Relaxed structures: Sn2S3Te

In a sheet of Sn2S3Te, one Sn atom in 12 (next to 4 S and 2 Te) was replaced by Nb or Bi. All runs used one cell of 36 atoms, in which the atoms and the in-plane lattice relaxed.

A sheet of Sn2S3Te, relaxed in r2SCAN+D3(BJ):
36
Lattice="11.2911 6.5228 0 -11.2911 6.5228 0 0 0 16.8159" pbc="T T F"
Te -3.764 5.446 6.544
Te 3.764 5.446 6.544
Te 0 11.969 6.544
S -1.873 2.17 6.986
S 1.873 2.17 6.986
S -7.527 5.437 6.978
S 0 5.437 6.978
S 7.527 5.437 6.978
S -5.636 8.693 6.986
S -1.891 8.693 6.986
S 1.891 8.693 6.986
S 5.636 8.693 6.986
Sn -3.764 3.236 8.39
Sn 3.764 3.236 8.39
Sn 0 3.287 8.426
Sn -9.371 6.523 8.408
Sn -5.683 6.523 8.408
Sn -1.844 6.523 8.408
Sn 1.844 6.523 8.408
Sn 5.683 6.523 8.408
Sn 9.371 6.523 8.408
Sn -3.764 9.81 8.426
Sn 0 9.759 8.39
Sn 3.764 9.81 8.426
S -5.636 4.353 9.83
S -1.891 4.353 9.83
S 1.891 4.353 9.83
S 5.636 4.353 9.83
S -7.527 7.608 9.838
S 0 7.608 9.838
S 7.527 7.608 9.838
S -1.873 10.875 9.83
S 1.873 10.875 9.83
Te 0 1.077 10.272
Te -3.764 7.599 10.272
Te 3.764 7.599 10.272

Nb substituting for Sn (next to 4 S and 2 Te) in a sheet of Sn2S3Te, 1 in 12, relaxed in r2SCAN:
36
Lattice="11.3642 6.5488 0 -11.3642 6.5488 0 0 0 16.8159" pbc="T T F"
Te 3.803 5.503 6.529
Te -0.01 11.994 6.541
Te -3.868 5.564 6.575
S -1.833 2.15 6.941
S 1.913 2.166 6.992
S -7.553 5.438 6.985
S 7.591 5.418 7.016
S 0 5.466 6.968
S -1.897 8.744 7.015
S 1.902 8.712 7.003
S 5.675 8.725 6.97
S -5.643 8.599 7.104
Sn -3.729 3.269 8.27
Sn 0.008 3.315 8.405
Sn 3.8 3.302 8.362
Sn -9.491 6.549 8.408
Nb -5.967 6.549 8.408
Sn -1.88 6.549 8.408
Sn 1.837 6.549 8.408
Sn 5.75 6.549 8.408
Sn 9.43 6.549 8.408
Sn 0.008 9.783 8.411
Sn -3.729 9.829 8.546
Sn 3.8 9.795 8.453
S -5.643 4.498 9.712
S -1.897 4.353 9.801
S 1.902 4.386 9.813
S 5.675 4.373 9.846
S 0 7.632 9.848
S -7.553 7.66 9.831
S 7.591 7.68 9.8
S 1.913 10.932 9.824
S -1.833 10.948 9.875
Te -3.868 7.533 10.241
Te -0.01 1.104 10.275
Te 3.803 7.595 10.287

Nb substituting for Sn (next to 4 S and 2 Te) in a sheet of Sn2S3Te, 1 in 12, relaxed in PBEsol:
36
Lattice="11.2613 6.4942 0 -11.2613 6.4942 0 0 0 16.8159" pbc="T T F"
Te 3.767 5.471 6.519
Te -0.003 11.895 6.534
Te -3.863 5.55 6.596
S -1.81 2.124 6.92
S -7.476 5.373 6.944
S -0.002 5.423 6.95
S 1.909 2.142 6.983
S 7.528 5.363 7.005
S 1.882 8.635 6.99
S 5.627 8.647 6.953
S -1.87 8.676 7.001
S -5.596 8.507 7.109
Sn -3.685 3.248 8.263
Sn 0.011 3.284 8.395
Sn 3.771 3.294 8.363
Sn -9.403 6.494 8.408
Nb -5.986 6.494 8.408
Sn -1.864 6.494 8.408
Sn 1.818 6.494 8.408
Sn 5.702 6.494 8.408
Sn 9.352 6.494 8.408
Sn 0.011 9.705 8.421
Sn 3.771 9.694 8.453
Sn -3.685 9.74 8.553
S -5.596 4.482 9.707
S -1.87 4.312 9.814
S 1.882 4.353 9.825
S 7.528 7.625 9.811
S 1.909 10.846 9.833
S 5.627 4.341 9.863
S -7.476 7.616 9.872
S -0.002 7.565 9.866
S -1.81 10.864 9.896
Te -3.863 7.439 10.22
Te -0.003 1.093 10.282
Te 3.767 7.518 10.297

Nb substituting for Sn (next to 4 S and 2 Te) in a sheet of Sn2S3Te, 1 in 12, relaxed in r2SCAN+D3(BJ):
36
Lattice="11.3124 6.5214 0 -11.3124 6.5214 0 0 0 16.8159" pbc="T T F"
Te 3.785 5.477 6.527
Te -0.009 11.943 6.539
Te -3.851 5.54 6.573
S -1.826 2.141 6.938
S 1.905 2.157 6.988
S -7.518 5.414 6.979
S 0 5.443 6.964
S 7.556 5.395 7.012
S -1.887 8.708 7.011
S 1.893 8.675 6.998
S 5.649 8.688 6.965
S -5.617 8.567 7.098
Sn -3.714 3.256 8.274
Sn 0.008 3.3 8.402
Sn 3.783 3.29 8.366
Sn -9.446 6.521 8.408
Nb -5.938 6.521 8.408
Sn -1.872 6.521 8.408
Sn 1.83 6.521 8.408
Sn 5.722 6.521 8.408
Sn 9.389 6.521 8.408
Sn 0.008 9.743 8.414
Sn -3.714 9.787 8.542
Sn 3.783 9.753 8.45
S -5.617 4.476 9.718
S -1.887 4.335 9.805
S 1.893 4.367 9.818
S -7.518 7.628 9.837
S 7.556 7.648 9.804
S 1.905 10.885 9.828
S 5.649 4.355 9.851
S 0 7.6 9.852
S -1.826 10.902 9.878
Te -3.851 7.503 10.243
Te -0.009 1.1 10.277
Te 3.785 7.565 10.289

Bi substituting for Sn (next to 4 S and 2 Te) in a sheet of Sn2S3Te, 1 in 12, spin-polarized, relaxed in r2SCAN:
36
Lattice="11.3554 6.5841 0 -11.3554 6.5841 0 0 0 16.8159" pbc="T T F"
Te -3.675 5.409 6.49
Te 3.78 5.509 6.542
Te 0.002 12.076 6.545
S -5.659 8.905 6.937
S -1.884 2.19 6.998
S 1.871 2.193 6.985
S -7.657 5.419 6.955
S 0.001 5.487 6.982
S 7.574 5.511 6.974
S -1.902 8.775 6.99
S 1.895 8.769 6.994
S 5.664 8.764 6.996
Sn -3.79 3.233 8.413
Sn -0.001 3.322 8.429
Sn 3.769 3.289 8.376
Sn -9.441 6.584 8.408
Bi -5.682 6.584 8.408
Sn -1.841 6.584 8.408
Sn 1.85 6.584 8.408
Sn 5.715 6.584 8.408
Sn 9.423 6.584 8.408
Sn -0.001 9.846 8.387
Sn -3.79 9.935 8.403
Sn 3.769 9.879 8.44
S -1.902 4.393 9.826
S 1.895 4.4 9.822
S 5.664 4.405 9.82
S 0.001 7.682 9.834
S 7.574 7.658 9.842
S -1.884 10.978 9.818
S 1.871 10.975 9.831
S -5.659 4.263 9.879
S -7.657 7.75 9.861
Te 0.002 1.092 10.27
Te 3.78 7.659 10.273
Te -3.675 7.759 10.326

Bi substituting for Sn (next to 4 S and 2 Te) in a sheet of Sn2S3Te, 1 in 12, spin-polarized, relaxed in PBEsol:
36
Lattice="11.2481 6.53 0 -11.2481 6.53 0 0 0 16.8159" pbc="T T F"
Te -3.631 5.35 6.49
Te 3.746 5.457 6.536
Te 0.006 11.972 6.538
S -7.59 5.373 6.935
S -5.615 8.835 6.922
S -1.872 2.173 6.984
S 1.856 2.176 6.972
S -0.001 5.444 6.963
S 7.503 5.469 6.954
S -1.877 8.704 6.974
S 1.871 8.695 6.979
S 5.614 8.69 6.983
Sn -3.754 3.209 8.427
Sn -0.003 3.293 8.418
Sn 3.732 3.263 8.389
Sn -9.352 6.53 8.408
Bi -5.627 6.53 8.408
Sn -1.83 6.53 8.408
Sn 1.834 6.53 8.408
Sn 5.66 6.53 8.408
Sn 9.34 6.53 8.408
Sn -0.003 9.767 8.398
Sn 3.732 9.797 8.427
Sn -3.754 9.851 8.389
S -1.877 4.356 9.842
S 1.871 4.364 9.837
S 5.614 4.37 9.833
S -1.872 10.887 9.832
S 1.856 10.884 9.844
S -5.615 4.225 9.894
S -0.001 7.616 9.853
S 7.503 7.591 9.862
S -7.59 7.687 9.881
Te 0.006 1.088 10.277
Te 3.746 7.603 10.279
Te -3.631 7.71 10.326

Bi substituting for Sn (next to 4 S and 2 Te) in a sheet of Sn2S3Te, 1 in 12, spin-polarized, relaxed in r2SCAN+D3(BJ):
36
Lattice="11.3091 6.5586 0 -11.3091 6.5586 0 0 0 16.8159" pbc="T T F"
Te -3.66 5.387 6.487
Te 3.765 5.488 6.54
Te 0.002 12.028 6.543
S -5.637 8.868 6.933
S -1.877 2.181 6.994
S 1.865 2.184 6.981
S -7.624 5.398 6.952
S 0 5.466 6.978
S 7.543 5.489 6.971
S -1.893 8.742 6.988
S 1.886 8.736 6.992
S 5.641 8.73 6.994
Sn -3.774 3.222 8.413
Sn -0.002 3.308 8.426
Sn 3.754 3.276 8.377
Sn -9.404 6.559 8.408
Bi -5.657 6.559 8.408
Sn -1.836 6.559 8.408
Sn 1.843 6.559 8.408
Sn 5.691 6.559 8.408
Sn 9.387 6.559 8.408
Sn -0.002 9.809 8.39
Sn 3.754 9.841 8.439
Sn -3.774 9.895 8.403
S -1.893 4.375 9.828
S 1.886 4.382 9.824
S 5.641 4.387 9.822
S 7.543 7.629 9.845
S 0 7.651 9.838
S -1.877 10.936 9.822
S 1.865 10.933 9.835
S -5.637 4.249 9.883
S -7.624 7.719 9.864
Te 0.002 1.089 10.273
Te 3.765 7.629 10.276
Te -3.66 7.73 10.329
